Relaxed structures: BaAuGa2

The outermost plane of Ga on both faces of a (001) film of BaAuGa2 was replaced by Al, Cd or In. The film has 16 atoms in its cell. They relaxed, at the in-plane lattice that an earlier step gave it.

A (001) film of BaAuGa2, about 14 Å thick (on the ordered crystal's own axes), relaxed in PBEsol:
16
Lattice="4.353 0 0 -2.1765 6.0927 0 0 0 26.518" pbc="T T F"
Ga 2.177 1.545 6.796
Ba 2.176 5.104 7.429
Au 0 2.437 7.907
Ga 2.177 2.11 9.33
Ga 0 4.094 10.023
Ba 0 0.631 11.455
Au 2.177 3.395 11.516
Ga 0 4.124 12.801
Ga 2.177 1.969 13.717
Au 0 2.697 15.002
Ba 2.177 5.461 15.063
Ga 2.177 1.998 16.495
Ga 0 3.983 17.188
Au 2.177 3.656 18.611
Ba 0 0.989 19.089
Ga 0 4.547 19.722

A (001) film of BaAuGa2, about 14 Å thick (on the ordered crystal's own axes), relaxed in r2SCAN:
16
Lattice="4.353 0 0 -2.1765 6.0927 0 0 0 26.518" pbc="T T F"
Ga 2.176 1.737 6.644
Ba 2.177 5.272 7.294
Au 0 2.596 7.77
Ga 2.177 2.192 9.208
Ga 0 4.088 9.983
Ba 0 0.616 11.392
Au 2.177 3.357 11.476
Ga 0 4.087 12.786
Ga 2.176 2.006 13.732
Au 0 2.736 15.042
Ba 2.177 5.477 15.126
Ga 2.176 2.005 16.535
Ga 0 3.901 17.31
Au 2.177 3.497 18.748
Ba 0 0.821 19.224
Ga 0 4.356 19.874

A (001) film of BaAuGa2, about 14 Å thick (on the ordered crystal's own axes), with Al for the outermost Ga, relaxed in PBEsol:
16
Lattice="4.353 0 0 -2.1765 6.0927 0 0 0 25.926" pbc="T T F"
Al 2.177 1.867 6.42
Ba 2.176 5.304 7.234
Au 0 2.599 7.535
Ga 2.177 2.106 9.004
Ga 0 4.109 9.727
Ba 0 0.648 11.157
Au 2.176 3.397 11.199
Ga 0 4.103 12.507
Ga 2.177 1.99 13.419
Au 0 2.696 14.727
Ba 2.177 5.445 14.769
Ga 2.176 1.984 16.199
Ga 0 3.987 16.922
Au 2.176 3.493 18.391
Ba 0 0.789 18.692
Al 0 4.226 19.506

A (001) film of BaAuGa2, about 14 Å thick (on the ordered crystal's own axes), with Al for the outermost Ga, relaxed in r2SCAN:
16
Lattice="4.353 0 0 -2.1765 6.0927 0 0 0 25.926" pbc="T T F"
Al 2.177 1.962 6.304
Ba 2.177 5.402 7.087
Au 0 2.7 7.407
Ga 2.177 2.191 8.893
Ga 0 4.097 9.675
Ba 0 0.624 11.099
Au 2.177 3.36 11.163
Ga 0 4.067 12.492
Ga 2.176 2.025 13.434
Au 0 2.733 14.763
Ba 2.176 5.468 14.827
Ga 2.177 1.996 16.251
Ga 0 3.902 17.033
Au 2.176 3.393 18.519
Ba 0 0.691 18.839
Al 0 4.131 19.622

A (001) film of BaAuGa2, about 14 Å thick (on the ordered crystal's own axes), with Cd for the outermost Ga, relaxed in PBEsol:
16
Lattice="4.353 0 0 -2.1765 6.0927 0 0 0 25.926" pbc="T T F"
Cd 2.177 2.104 6.029
Ba 2.177 5.406 7.487
Au 0 2.659 7.621
Ga 2.177 1.939 9.004
Ga 0 4.108 9.79
Ba 0 0.656 11.206
Au 2.177 3.391 11.172
Ga 0 4.1 12.514
Ga 2.177 1.993 13.412
Ba 2.177 5.437 14.72
Au 0 2.702 14.754
Ga 2.176 1.985 16.136
Ga 0 4.154 16.922
Au 2.177 3.433 18.305
Ba 0 0.687 18.439
Cd 0 3.989 19.897

A (001) film of BaAuGa2, about 14 Å thick (on the ordered crystal's own axes), with Cd for the outermost Ga, relaxed in r2SCAN:
16
Lattice="4.353 0 0 -2.1765 6.0927 0 0 0 25.926" pbc="T T F"
Cd 2.176 2.177 5.831
Ba 2.177 5.504 7.341
Au 0 2.758 7.457
Ga 2.177 2.057 8.903
Ga 0 4.071 9.713
Au 2.177 3.357 11.141
Ba 0 0.618 11.155
Ga 0 4.067 12.503
Ga 2.176 2.026 13.423
Au 0 2.736 14.785
Ba 2.177 5.475 14.771
Ga 2.177 2.022 16.213
Ga 0 4.035 17.023
Au 2.177 3.335 18.469
Ba 0 0.589 18.585
Cd 0 3.916 20.095

A (001) film of BaAuGa2, about 14 Å thick (on the ordered crystal's own axes), with In for the outermost Ga, relaxed in PBEsol:
16
Lattice="4.353 0 0 -2.1765 6.0927 0 0 0 25.926" pbc="T T F"
In 2.176 1.803 6.063
Ba 2.177 5.306 7.339
Au 0 2.643 7.63
Ga 2.176 2.04 8.966
Ga 0 4.127 9.802
Ba 0 0.647 11.176
Au 2.176 3.373 11.178
Ga 0 4.099 12.516
Ga 2.177 1.994 13.41
Au 0 2.72 14.748
Ba 2.177 5.446 14.75
Ga 2.176 1.965 16.124
Ga 0 4.053 16.96
Au 2.177 3.45 18.296
Ba 0 0.787 18.587
In 0 4.289 19.863

A (001) film of BaAuGa2, about 14 Å thick (on the ordered crystal's own axes), with In for the outermost Ga, relaxed in r2SCAN:
16
Lattice="4.353 0 0 -2.1765 6.0927 0 0 0 25.926" pbc="T T F"
In 2.176 1.844 5.906
Ba 2.177 5.346 7.184
Au 0 2.679 7.497
Ga 2.177 2.081 8.843
Ga 0 4.067 9.747
Ba 0 0.593 11.121
Au 2.177 3.307 11.124
Ga 0 4.049 12.499
Ga 2.177 2.044 13.427
Au 0 2.785 14.802
Ba 2.177 5.499 14.805
Ga 2.177 2.026 16.179
Ga 0 4.011 17.083
Au 2.177 3.414 18.429
Ba 0 0.747 18.742
In 0 4.249 20.02
